Relaxed structures: CaMg8Rh4

One point defect at a time was put into CaMg8Rh4: Rh vacancy; Rh interstitial; B interstitial. The perfect cell has 26 atoms. Its lattice was held, and the atoms relaxed.

A neutral Rh vacancy in CaMg8Rh4 (C2/m), 26-atom cell, relaxed in r2SCAN:
25
Lattice="-4.5569 -4.5569 -2.887 4.5569 -4.5569 -2.887 4.5569 -4.5569 8.6611" pbc="T T T"
Mg 2.103 -9.091 -2.85
Mg 0.03 -7.034 -2.856
Mg 1.542 -4.508 -2.767
Rh -2.257 -6.774 -1.433
Rh 2.308 -6.823 -1.434
Rh 2.278 -2.278 -1.444
Mg 3 -9.124 0.018
Mg 4.585 -6.588 0.021
Mg 0.012 -6.101 0.003
Mg 2.55 -4.535 0.023
Ca 0 0 0
Mg 0.078 -3.002 0.104
Rh 2.278 -6.835 1.444
Mg 4.479 -10.668 2.783
Mg 2.007 -9.136 2.864
Mg 4.545 -7.569 2.884
Mg -0.029 -7.083 2.866
Ca 4.557 -4.557 2.887
Mg 1.557 -4.547 2.869
Rh 6.814 -6.897 4.32
Rh 2.249 -6.847 4.321
Rh 2.278 -2.278 4.331
Mg 3.015 -9.163 5.654
Mg 4.527 -6.637 5.743
Mg 2.454 -4.58 5.737

A neutral Rh vacancy in CaMg8Rh4 (C2/m), 26-atom cell, relaxed in PBEsol:
25
Lattice="-4.5483 -4.5482 -2.8685 4.5483 -4.5482 -2.8685 4.5483 -4.5481 8.6052" pbc="T T T"
Mg 2.092 -9.068 -2.84
Mg 0.03 -7.022 -2.845
Mg 1.547 -4.506 -2.759
Rh -2.257 -6.763 -1.425
Rh 2.298 -6.811 -1.414
Rh 2.274 -2.274 -1.434
Mg 2.986 -9.109 0.014
Mg 4.574 -6.572 0.021
Mg 0.007 -6.096 0.002
Mg 2.542 -4.524 0.024
Ca 0 0 0
Mg 0.068 -2.988 0.096
Rh 2.274 -6.822 1.434
Mg 4.481 -10.657 2.772
Mg 2.006 -9.12 2.845
Mg -0.025 -7.072 2.847
Mg 4.542 -7.549 2.867
Mg 1.563 -4.536 2.854
Ca 4.548 -4.548 2.868
Rh 6.805 -6.881 4.293
Rh 2.251 -6.833 4.282
Rh 2.274 -2.274 4.303
Mg 3.001 -9.139 5.627
Mg 4.518 -6.622 5.713
Mg 2.456 -4.576 5.708

A neutral Rh interstitial in CaMg8Rh4 (C2/m), 26-atom cell, relaxed in r2SCAN:
27
Lattice="-4.5569 -4.5569 -2.887 4.5569 -4.5569 -2.887 4.5569 -4.5569 8.6611" pbc="T T T"
Mg 2.271 -9.088 -2.857
Mg 0.039 -7.098 -2.917
Mg -1.519 -4.563 -2.877
Mg 1.597 -4.563 -2.877
Rh -2.281 -6.821 -1.475
Rh 2.358 -6.821 -1.475
Rh 2.3 -11.211 -1.314
Mg 0.039 -2.748 -0.273
Mg 0.039 -6.289 -0.205
Mg 4.596 -6.613 -0.048
Mg 2.364 -4.531 0.03
Mg 2.906 -8.927 0.355
Rh 2.324 -11.304 1.511
Rh 0.039 -4.476 1.463
Rh 2.335 -6.654 1.573
Ca 4.596 -4.704 2.714
Mg 4.596 -10.542 2.925
Mg 4.596 -7.575 2.911
Mg 0.039 -6.767 2.872
Ca 4.596 -13.483 2.997
Mg 1.975 -8.997 3.02
Mg 1.729 -4.37 3.242
Rh 2.351 -11.351 4.288
Rh 2.31 -6.748 4.398
Mg 4.596 -6.568 5.67
Mg 2.659 -4.44 5.907
Rh 2.283 -6.794 7.175

A neutral Rh interstitial in CaMg8Rh4 (C2/m), 26-atom cell, relaxed in PBEsol:
27
Lattice="-4.5483 -4.5482 -2.8685 4.5483 -4.5482 -2.8685 4.5483 -4.5481 8.6052" pbc="T T T"
Mg 2.274 -9.073 -2.853
Mg 0.039 -7.091 -2.891
Mg -1.525 -4.56 -2.862
Mg 1.603 -4.56 -2.862
Rh -2.28 -6.814 -1.468
Rh 2.357 -6.814 -1.468
Rh 2.29 -11.172 -1.293
Mg 0.039 -2.709 -0.258
Mg 0.039 -6.318 -0.179
Mg 4.587 -6.598 -0.047
Mg 2.351 -4.524 0.015
Mg 2.879 -8.898 0.347
Rh 2.319 -11.285 1.502
Rh 0.039 -4.467 1.451
Rh 2.336 -6.624 1.575
Ca 4.587 -4.734 2.667
Mg 4.587 -10.515 2.908
Mg 4.587 -7.571 2.894
Mg 0.039 -6.744 2.867
Ca 4.587 -13.427 2.982
Mg 1.955 -8.98 2.997
Mg 1.746 -4.349 3.216
Rh 2.353 -11.333 4.256
Rh 2.307 -6.737 4.371
Mg 4.587 -6.561 5.638
Mg 2.671 -4.432 5.866
Rh 2.272 -6.785 7.125

A neutral B interstitial in CaMg8Rh4 (C2/m), 26-atom cell, relaxed in r2SCAN:
27
Lattice="-4.5569 -4.5569 -2.887 4.5569 -4.5569 -2.887 4.5569 -4.5569 8.6611" pbc="T T T"
Mg 1.927 -9.044 -2.913
Ca 4.43 -4.55 -2.868
Mg -0.112 -6.95 -2.809
Rh 2.213 -6.781 -1.463
Mg 2.996 -9.098 -0.06
Mg -0.191 -3.01 -0.146
Mg 4.451 -6.61 -0.023
Mg 0.126 -6.078 0.112
Mg 2.455 -4.49 0.059
Rh 1.898 -1.969 1.13
Rh 2.262 -6.863 1.452
B 2.866 -2.88 2.434
Mg 4.486 -10.699 2.864
Mg 2.013 -9.123 2.85
Mg 4.476 -7.6 2.872
Mg -0.06 -7.115 2.899
Mg 1.496 -4.721 2.934
Ca 4.644 -4.679 2.949
Rh 6.756 -6.819 4.246
Rh 2.246 -2.296 4.209
Rh 6.715 -11.327 4.327
Rh 2.215 -6.834 4.317
Mg 2.909 -8.955 5.688
Mg 4.483 -6.558 5.74
Mg 6.031 -9.066 5.776
Mg 2.41 -4.559 5.775
Rh 6.759 -6.813 7.155

A neutral B interstitial in CaMg8Rh4 (C2/m), 26-atom cell, relaxed in PBEsol:
27
Lattice="-4.5483 -4.5482 -2.8685 4.5483 -4.5482 -2.8685 4.5483 -4.5481 8.6052" pbc="T T T"
Mg 1.92 -9.027 -2.889
Mg -0.114 -6.94 -2.786
Ca 4.423 -4.55 -2.843
Rh 2.214 -6.761 -1.455
Mg 2.984 -9.076 -0.059
Mg -0.19 -3.003 -0.141
Mg 4.446 -6.593 -0.019
Mg 0.124 -6.066 0.107
Mg 2.456 -4.479 0.066
Rh 1.894 -1.965 1.121
Rh 2.256 -6.849 1.441
B 2.881 -2.892 2.409
Mg 4.475 -10.689 2.843
Mg 2.006 -9.103 2.832
Mg 4.468 -7.58 2.852
Mg -0.062 -7.102 2.875
Mg 1.493 -4.706 2.911
Ca 4.635 -4.671 2.942
Rh 6.738 -6.801 4.216
Rh 2.241 -2.288 4.182
Rh 6.7 -11.307 4.299
Rh 2.21 -6.82 4.287
Mg 6.025 -9.048 5.737
Mg 2.897 -8.941 5.652
Mg 4.471 -6.545 5.704
Mg 2.405 -4.548 5.733
Rh 6.744 -6.8 7.105
